Ta3MoVC5 (R3m)

The starting structure is that of TaC (Fm-3m), with 1/5 of the Ta replaced by Mo and 1/5 of the Ta replaced by V in one ordered arrangement.

Method
We optimised the atoms and lattice with plane-wave PBE in VASP, keeping the symmetry. For comparison we relaxed it with the machine-learned potential PET-OMAD-S.

Computing times, on virtual CPUs of a shared server
Method | k-points | One run
PBE (VASP) | 11×11×11 | 2.7 min on 4 CPUs
LAK (VASP) | 11×11×11 | 6.2 min on 6 CPUs
PET-OMAD-S | n/a | under 1 s on 1 CPU
One run is the wall time to compute the 10-atom cell from scratch, at fixed geometry with those k-points, plus any analysis of its bands, orbitals and charges, which differs between methods.

The density of states is a broadened average over interpolated bands, and can be 20% or more from the value at the Fermi level itself. The formation energy's elemental references include diamond-cubic C. The k-mesh alone can make changes of about 3% in the density of states, so its trend here is hardly resolved.

Properties
Property | PBE | PET-OMAD-S
Formation energy (eV/atom) | −0.446 | −0.485
Volume per atom (Å³) | 10.65 | 10.36
Bulk modulus (GPa) | n/a | 306
Density of states at E_F (states/eV per atom) | 0.45 | n/a

It has no band gap in PBE, and the states at the Fermi level are mainly V d, Ta d and Mo d.

Stability
At 0 K, PET-OMAD-S finds it unstable, with imaginary vibration in a supercell of 40 atoms (down to 138i cm⁻¹).

Structure
The crystal is trigonal (R3m). Its primitive cell in fractional coordinates:
a, b, c = 3.118, 3.118, 12.776 Å; α, β, γ = 97.01°, 97.01°, 60°
C 0.3008 0.3008 0.9024
C 0.8982 0.8982 0.6947
C 0.4964 0.4964 0.4891
C 0.1022 0.1022 0.3065
C 0.7026 0.7026 0.1077
V 0.7991 0.7991 0.3974
Mo 0.4024 0.4024 0.2073
Ta 0.0017 0.0017 0.0051
Ta 0.5996 0.5996 0.7988
Ta 0.197 0.197 0.591